Relaxed structures: Nb2AlC

One point defect at a time was put into Nb2AlC: Al-on-C antisite; Al vacancy; Nb interstitial. The perfect cell has 32 atoms. Its lattice was held, and the atoms relaxed.

A neutral Al-on-C antisite in Nb2AlC (P63/mmc), 32-atom cell, relaxed in PBEsol (VASP):
{"group": "P-3m1", "cell": {"a": 6.179, "c": 13.841}, "sites": [["Al", "1a", 0, 0, 0], ["Al", "2d", "1/3", "2/3", 0.2569], ["Al", "6i", 0.1708, 0.3416, 0.7478], ["C", "1b", 0, 0, 0.5], ["C", "3e", 0, 0.5, 0], ["C", "3f", 0, 0.5, 0.5], ["Nb", "2d", "1/3", "2/3", 0.5869], ["Nb", "2d", "1/3", "2/3", 0.9129], ["Nb", "6i", 0.1662, 0.3324, 0.4113], ["Nb", "6i", 0.1786, 0.3572, 0.099]]}

A neutral Al vacancy in Nb2AlC (P63/mmc), 32-atom cell, relaxed in PBEsol (VASP):
{"group": "P-6m2", "cell": {"a": 6.179, "c": 13.841}, "sites": [["Al", "1e", "2/3", "1/3", 0], ["Al", "3j", 0.1658, 0.3315, 0], ["Al", "3k", 0.0063, 0.5031, 0.5], ["C", "2h", "1/3", "2/3", 0.2553], ["C", "6n", 0.3344, 0.1672, 0.2516], ["Nb", "2g", 0, 0, 0.1625], ["Nb", "2i", "2/3", "1/3", 0.3404], ["Nb", "6n", 0.0003, 0.5002, 0.1629], ["Nb", "6n", 0.1648, 0.3295, 0.3402]]}

A neutral Nb interstitial in Nb2AlC (P63/mmc), 32-atom cell, relaxed in PBEsol (VASP):
33
Lattice="6.1789 0 0 -3.0894 5.3511 0 0 0 13.8414" pbc="T T T"
Nb 1.509 4.551 1.133
Nb -0.049 1.835 1.241
Nb 3.038 1.898 1.243
Nb -1.565 4.555 1.247
Al 3.869 0.429 3.475
Al 1.521 1.018 3.475
Al 4.614 2.709 3.475
Al 0.75 3.317 3.475
Nb 2.956 4.522 3.475
Nb -0.049 1.835 5.71
Nb 3.038 1.898 5.708
Nb -1.565 4.555 5.704
Nb 1.509 4.551 5.817
C -0.02 0.072 6.984
C 3.042 0.114 6.977
C -1.585 2.768 6.952
C 1.491 2.75 6.966
Nb 1.503 0.986 8.189
Nb 4.595 0.992 8.189
Nb 3.054 3.647 8.191
Nb -0.048 3.656 8.182
Al -0.041 1.886 10.396
Al 3.052 1.861 10.396
Al -1.594 4.548 10.396
Al 1.507 4.55 10.396
Nb 1.503 0.986 12.603
Nb 4.595 0.992 12.603
Nb 3.054 3.647 12.6
Nb -0.048 3.656 12.61
C -0.02 0.072 13.808
C 3.042 0.114 13.815
C -1.585 2.768 13.84
C 1.491 2.75 13.826
